Relaxed structures: Mg8Ag2In

In Mg8Ag2In, one In atom in 4 was replaced by Ga, Cd or Sn. All runs used one cell of 44 atoms, in which the atoms and the lattice relaxed.

Mg8Ag2In (Imm2), relaxed in r2SCAN+rVV10:
{"group": "Imm2", "cell": {"a": 4.72, "b": 14.057, "c": 6.924}, "sites": [["Ag", "4d", 0, 0.3408, 0.4447], ["In", "2a", 0, 0, 0.4216], ["Mg", "2a", 0, 0, 0.0019], ["Mg", "2b", 0, 0.5, 0.2114], ["Mg", "4d", 0, 0.1645, 0.6879], ["Mg", "4d", 0, 0.2036, 0.1448], ["Mg", "4d", 0, 0.3793, 0.8464]]}

Mg8Ag2In (Imm2), relaxed in HSE06:
{"group": "Imm2", "cell": {"a": 4.748, "b": 14.157, "c": 7.027}, "sites": [["Ag", "4d", 0, 0.3414, 0.4454], ["In", "2a", 0, 0, 0.4234], ["Mg", "2a", 0, 0, 0.005], ["Mg", "2b", 0, 0.5, 0.2103], ["Mg", "4d", 0, 0.1641, 0.6894], ["Mg", "4d", 0, 0.2045, 0.1441], ["Mg", "4d", 0, 0.381, 0.8429]]}

Ga substituting for In in Mg8Ag2In (Imm2), 1 in 4, relaxed in r2SCAN:
{"group": "Fmm2", "cell": {"a": 9.376, "b": 28.137, "c": 13.942}, "sites": [["Ag", "8c", 0, 0.1676, 0.0267], ["Ag", "8c", 0, 0.1727, 0.5295], ["Ag", "16e", 0.2465, 0.079, 0.777], ["Ga", "4a", 0, 0, 0.0303], ["In", "4a", 0, 0, 0.5432], ["In", "8b", 0.25, 0.25, 0.2883], ["Mg", "4a", 0, 0, 0.2358], ["Mg", "4a", 0, 0, 0.751], ["Mg", "8b", 0.25, 0.25, 0.4974], ["Mg", "8c", 0, 0.08, 0.9058], ["Mg", "8c", 0, 0.0808, 0.4088], ["Mg", "8c", 0, 0.0982, 0.6661], ["Mg", "8c", 0, 0.1069, 0.191], ["Mg", "8c", 0, 0.1857, 0.8207], ["Mg", "8c", 0, 0.1939, 0.3355], ["Mg", "8c", 0, 0.2472, 0.1449], ["Mg", "8d", 0.249, 0, 0.3951], ["Mg", "16e", 0.2307, 0.0585, 0.0786], ["Mg", "16e", 0.2462, 0.1679, 0.6551], ["Mg", "16e", 0.2486, 0.147, 0.4282]]}

Ga substituting for In in Mg8Ag2In (Imm2), 1 in 4, relaxed in PBEsol:
{"group": "Fmm2", "cell": {"a": 9.34, "b": 28.162, "c": 13.862}, "sites": [["Ag", "8c", 0, 0.1675, 0.4733], ["Ag", "8c", 0, 0.1721, 0.9702], ["Ag", "16e", 0.2468, 0.079, 0.7226], ["Ga", "4a", 0, 0, 0.4718], ["In", "4a", 0, 0, 0.9582], ["In", "8b", 0.25, 0.25, 0.2144], ["Mg", "4a", 0, 0, 0.2651], ["Mg", "4a", 0, 0, 0.7497], ["Mg", "8b", 0.25, 0.25, 0.0044], ["Mg", "8c", 0, 0.0802, 0.5943], ["Mg", "8c", 0, 0.0808, 0.0915], ["Mg", "8c", 0, 0.0985, 0.8329], ["Mg", "8c", 0, 0.1074, 0.3087], ["Mg", "8c", 0, 0.187, 0.6768], ["Mg", "8c", 0, 0.1953, 0.1625], ["Mg", "8c", 0, 0.2472, 0.3567], ["Mg", "8d", 0.2486, 0, 0.1056], ["Mg", "16e", 0.231, 0.0576, 0.4196], ["Mg", "16e", 0.2459, 0.1677, 0.8453], ["Mg", "16e", 0.2484, 0.1465, 0.0718]]}

Ga substituting for In in Mg8Ag2In (Imm2), 1 in 4, relaxed in r2SCAN+rVV10:
{"group": "Fmm2", "cell": {"a": 9.359, "b": 28.052, "c": 13.884}, "sites": [["Ag", "8c", 0, 0.1676, 0.0266], ["Ag", "8c", 0, 0.1727, 0.5296], ["Ag", "16e", 0.2464, 0.079, 0.777], ["Ga", "4a", 0, 0, 0.0302], ["In", "4a", 0, 0, 0.5435], ["In", "8b", 0.25, 0.25, 0.2883], ["Mg", "4a", 0, 0, 0.2358], ["Mg", "4a", 0, 0, 0.7514], ["Mg", "8b", 0.25, 0.25, 0.4977], ["Mg", "8c", 0, 0.0801, 0.9059], ["Mg", "8c", 0, 0.0809, 0.4091], ["Mg", "8c", 0, 0.0981, 0.666], ["Mg", "8c", 0, 0.1068, 0.1909], ["Mg", "8c", 0, 0.1856, 0.8204], ["Mg", "8c", 0, 0.1939, 0.3354], ["Mg", "8c", 0, 0.2471, 0.1449], ["Mg", "8d", 0.2487, 0, 0.3951], ["Mg", "16e", 0.2307, 0.0585, 0.0784], ["Mg", "16e", 0.2463, 0.1678, 0.6553], ["Mg", "16e", 0.2486, 0.1471, 0.4279]]}

Ga substituting for In in Mg8Ag2In (Imm2), 1 in 4, relaxed in HSE06:
{"group": "Fmm2", "cell": {"a": 9.414, "b": 28.287, "c": 14.07}, "sites": [["Ag", "8c", 0, 0.1681, 0.4737], ["Ag", "8c", 0, 0.1728, 0.9706], ["Ag", "16e", 0.2467, 0.0786, 0.7231], ["Ga", "4a", 0, 0, 0.47], ["In", "4a", 0, 0, 0.9577], ["In", "8b", 0.25, 0.25, 0.2128], ["Mg", "4a", 0, 0, 0.2645], ["Mg", "4a", 0, 0, 0.7499], ["Mg", "8b", 0.25, 0.25, 0.0038], ["Mg", "8c", 0, 0.08, 0.5943], ["Mg", "8c", 0, 0.0808, 0.0919], ["Mg", "8c", 0, 0.0983, 0.8337], ["Mg", "8c", 0, 0.1073, 0.3089], ["Mg", "8c", 0, 0.1865, 0.678], ["Mg", "8c", 0, 0.1949, 0.163], ["Mg", "8c", 0, 0.2471, 0.3548], ["Mg", "8d", 0.2493, 0, 0.1042], ["Mg", "16e", 0.231, 0.0579, 0.4202], ["Mg", "16e", 0.2458, 0.1679, 0.8454], ["Mg", "16e", 0.2484, 0.1468, 0.072]]}

Cd substituting for In in Mg8Ag2In (Imm2), 1 in 4, relaxed in r2SCAN:
{"group": "Fmm2", "cell": {"a": 9.481, "b": 28.275, "c": 13.802}, "sites": [["Ag", "8c", 0, 0.1707, 0.0272], ["Ag", "8c", 0, 0.1708, 0.5281], ["Ag", "16e", 0.2497, 0.0799, 0.778], ["Cd", "4a", 0, 0, 0.0352], ["In", "4a", 0, 0, 0.5395], ["In", "8b", 0.25, 0.25, 0.2886], ["Mg", "4a", 0, 0, 0.2455], ["Mg", "4a", 0, 0, 0.7509], ["Mg", "8b", 0.25, 0.25, 0.4995], ["Mg", "8c", 0, 0.082, 0.9074], ["Mg", "8c", 0, 0.0822, 0.4068], ["Mg", "8c", 0, 0.1004, 0.674], ["Mg", "8c", 0, 0.1023, 0.1778], ["Mg", "8c", 0, 0.1885, 0.8249], ["Mg", "8c", 0, 0.1901, 0.3276], ["Mg", "8c", 0, 0.2497, 0.1444], ["Mg", "8d", 0.2492, 0, 0.3942], ["Mg", "16e", 0.2454, 0.0585, 0.0781], ["Mg", "16e", 0.2491, 0.1673, 0.6564], ["Mg", "16e", 0.2498, 0.1481, 0.4284]]}

Cd substituting for In in Mg8Ag2In (Imm2), 1 in 4, relaxed in PBEsol:
{"group": "Fmm2", "cell": {"a": 9.439, "b": 28.33, "c": 13.71}, "sites": [["Ag", "8c", 0, 0.1703, 0.0277], ["Ag", "8c", 0, 0.1705, 0.5287], ["Ag", "16e", 0.2496, 0.08, 0.7784], ["Cd", "4a", 0, 0, 0.0324], ["In", "4a", 0, 0, 0.5371], ["In", "8b", 0.25, 0.25, 0.2857], ["Mg", "4a", 0, 0, 0.2436], ["Mg", "4a", 0, 0, 0.7493], ["Mg", "8b", 0.25, 0.25, 0.4976], ["Mg", "8c", 0, 0.0821, 0.9071], ["Mg", "8c", 0, 0.0824, 0.4066], ["Mg", "8c", 0, 0.1007, 0.6742], ["Mg", "8c", 0, 0.103, 0.1789], ["Mg", "8c", 0, 0.1898, 0.8271], ["Mg", "8c", 0, 0.1917, 0.3305], ["Mg", "8c", 0, 0.2496, 0.1428], ["Mg", "8d", 0.2493, 0, 0.393], ["Mg", "16e", 0.2448, 0.0573, 0.0802], ["Mg", "16e", 0.2489, 0.1671, 0.6561], ["Mg", "16e", 0.2497, 0.1475, 0.4286]]}

Cd substituting for In in Mg8Ag2In (Imm2), 1 in 4, relaxed in r2SCAN+rVV10:
{"group": "Fmm2", "cell": {"a": 9.454, "b": 28.168, "c": 13.767}, "sites": [["Ag", "8c", 0, 0.1708, 0.4727], ["Ag", "8c", 0, 0.1709, 0.9719], ["Ag", "16e", 0.2497, 0.0798, 0.722], ["Cd", "4a", 0, 0, 0.4646], ["In", "4a", 0, 0, 0.9604], ["In", "8b", 0.25, 0.25, 0.2112], ["Mg", "4a", 0, 0, 0.2544], ["Mg", "4a", 0, 0, 0.749], ["Mg", "8b", 0.25, 0.25, 0.0003], ["Mg", "8c", 0, 0.0819, 0.5924], ["Mg", "8c", 0, 0.0822, 0.0932], ["Mg", "8c", 0, 0.1004, 0.826], ["Mg", "8c", 0, 0.1023, 0.3224], ["Mg", "8c", 0, 0.1885, 0.6751], ["Mg", "8c", 0, 0.19, 0.1726], ["Mg", "8c", 0, 0.2497, 0.3555], ["Mg", "8d", 0.2493, 0, 0.1058], ["Mg", "16e", 0.2455, 0.0585, 0.4221], ["Mg", "16e", 0.2492, 0.1674, 0.8436], ["Mg", "16e", 0.2498, 0.1481, 0.0717]]}

Cd substituting for In in Mg8Ag2In (Imm2), 1 in 4, relaxed in HSE06:
{"group": "Fmm2", "cell": {"a": 9.518, "b": 28.352, "c": 13.964}, "sites": [["Ag", "8c", 0, 0.171, 0.9723], ["Ag", "8c", 0, 0.1711, 0.4734], ["Ag", "16e", 0.2497, 0.0796, 0.7224], ["Cd", "4a", 0, 0, 0.465], ["In", "4a", 0, 0, 0.9609], ["In", "8b", 0.25, 0.25, 0.2118], ["Mg", "4a", 0, 0, 0.2546], ["Mg", "4a", 0, 0, 0.75], ["Mg", "8b", 0.25, 0.25, 0.0017], ["Mg", "8c", 0, 0.082, 0.5932], ["Mg", "8c", 0, 0.0822, 0.0937], ["Mg", "8c", 0, 0.1007, 0.826], ["Mg", "8c", 0, 0.1028, 0.3219], ["Mg", "8c", 0, 0.1893, 0.674], ["Mg", "8c", 0, 0.1911, 0.1707], ["Mg", "8c", 0, 0.2497, 0.3552], ["Mg", "8d", 0.2493, 0, 0.1049], ["Mg", "16e", 0.2455, 0.0579, 0.4205], ["Mg", "16e", 0.2491, 0.1675, 0.8444], ["Mg", "16e", 0.2498, 0.1478, 0.0718]]}

Sn substituting for In in Mg8Ag2In (Imm2), 1 in 4, relaxed in r2SCAN:
{"group": "Fmm2", "cell": {"a": 9.463, "b": 28.238, "c": 13.904}, "sites": [["Ag", "8c", 0, 0.1692, 0.0279], ["Ag", "8c", 0, 0.1703, 0.5283], ["Ag", "16e", 0.2496, 0.0794, 0.7776], ["In", "4a", 0, 0, 0.5391], ["In", "8b", 0.25, 0.25, 0.2888], ["Mg", "4a", 0, 0, 0.2482], ["Mg", "4a", 0, 0, 0.7477], ["Mg", "8b", 0.25, 0.25, 0.4984], ["Mg", "8c", 0, 0.0823, 0.406], ["Mg", "8c", 0, 0.0824, 0.9045], ["Mg", "8c", 0, 0.102, 0.6787], ["Mg", "8c", 0, 0.1029, 0.1812], ["Mg", "8c", 0, 0.1899, 0.8271], ["Mg", "8c", 0, 0.1906, 0.3289], ["Mg", "8c", 0, 0.2495, 0.144], ["Mg", "8d", 0.2487, 0, 0.3935], ["Mg", "16e", 0.2495, 0.0616, 0.5763], ["Mg", "16e", 0.2495, 0.1679, 0.656], ["Mg", "16e", 0.2499, 0.1482, 0.427], ["Sn", "4a", 0, 0, 0.0384]]}

Sn substituting for In in Mg8Ag2In (Imm2), 1 in 4, relaxed in PBEsol:
{"group": "Fmm2", "cell": {"a": 9.433, "b": 28.255, "c": 13.822}, "sites": [["Ag", "8c", 0, 0.1692, 0.0282], ["Ag", "8c", 0, 0.17, 0.5284], ["Ag", "16e", 0.2498, 0.0796, 0.7779], ["In", "4a", 0, 0, 0.5363], ["In", "8b", 0.25, 0.25, 0.2861], ["Mg", "4a", 0, 0, 0.2472], ["Mg", "4a", 0, 0, 0.746], ["Mg", "8b", 0.25, 0.25, 0.4967], ["Mg", "8c", 0, 0.0825, 0.4054], ["Mg", "8c", 0, 0.0825, 0.9044], ["Mg", "8c", 0, 0.1029, 0.6798], ["Mg", "8c", 0, 0.1031, 0.1807], ["Mg", "8c", 0, 0.1915, 0.8301], ["Mg", "8c", 0, 0.1915, 0.3306], ["Mg", "8c", 0, 0.2497, 0.1426], ["Mg", "8d", 0.2489, 0, 0.3922], ["Mg", "16e", 0.2485, 0.0601, 0.5789], ["Mg", "16e", 0.2498, 0.1677, 0.6555], ["Mg", "16e", 0.2499, 0.1476, 0.4276], ["Sn", "4a", 0, 0, 0.0364]]}

Sn substituting for In in Mg8Ag2In (Imm2), 1 in 4, relaxed in r2SCAN+rVV10:
{"group": "Fmm2", "cell": {"a": 9.441, "b": 28.157, "c": 13.848}, "sites": [["Ag", "8c", 0, 0.1692, 0.4721], ["Ag", "8c", 0, 0.1703, 0.9717], ["Ag", "16e", 0.2496, 0.0793, 0.7223], ["In", "4a", 0, 0, 0.961], ["In", "8b", 0.25, 0.25, 0.2112], ["Mg", "4a", 0, 0, 0.2513], ["Mg", "4a", 0, 0, 0.752], ["Mg", "8b", 0.25, 0.25, 0.0013], ["Mg", "8c", 0, 0.0824, 0.0938], ["Mg", "8c", 0, 0.0825, 0.5953], ["Mg", "8c", 0, 0.102, 0.8214], ["Mg", "8c", 0, 0.1027, 0.319], ["Mg", "8c", 0, 0.1899, 0.6731], ["Mg", "8c", 0, 0.1906, 0.1713], ["Mg", "8c", 0, 0.2495, 0.3561], ["Mg", "8d", 0.2488, 0, 0.1065], ["Mg", "16e", 0.2494, 0.0616, 0.9239], ["Mg", "16e", 0.2496, 0.1678, 0.8439], ["Mg", "16e", 0.2499, 0.1483, 0.0732], ["Sn", "4a", 0, 0, 0.4614]]}

Sn substituting for In in Mg8Ag2In (Imm2), 1 in 4, relaxed in HSE06:
{"group": "Fmm2", "cell": {"a": 9.493, "b": 28.35, "c": 14.054}, "sites": [["Ag", "8c", 0, 0.1694, 0.4725], ["Ag", "8c", 0, 0.1707, 0.9719], ["Ag", "16e", 0.2496, 0.0791, 0.7227], ["In", "4a", 0, 0, 0.9616], ["In", "8b", 0.25, 0.25, 0.2122], ["Mg", "4a", 0, 0, 0.2541], ["Mg", "4a", 0, 0, 0.7533], ["Mg", "8b", 0.25, 0.25, 0.0029], ["Mg", "8c", 0, 0.0821, 0.0947], ["Mg", "8c", 0, 0.0822, 0.5964], ["Mg", "8c", 0, 0.1023, 0.8213], ["Mg", "8c", 0, 0.1036, 0.3179], ["Mg", "8c", 0, 0.1907, 0.6715], ["Mg", "8c", 0, 0.1916, 0.1691], ["Mg", "8c", 0, 0.2493, 0.3554], ["Mg", "8d", 0.2482, 0, 0.1061], ["Mg", "16e", 0.2492, 0.168, 0.8448], ["Mg", "16e", 0.2498, 0.1478, 0.0728], ["Mg", "16e", 0.2499, 0.0606, 0.4219], ["Sn", "4a", 0, 0, 0.4634]]}
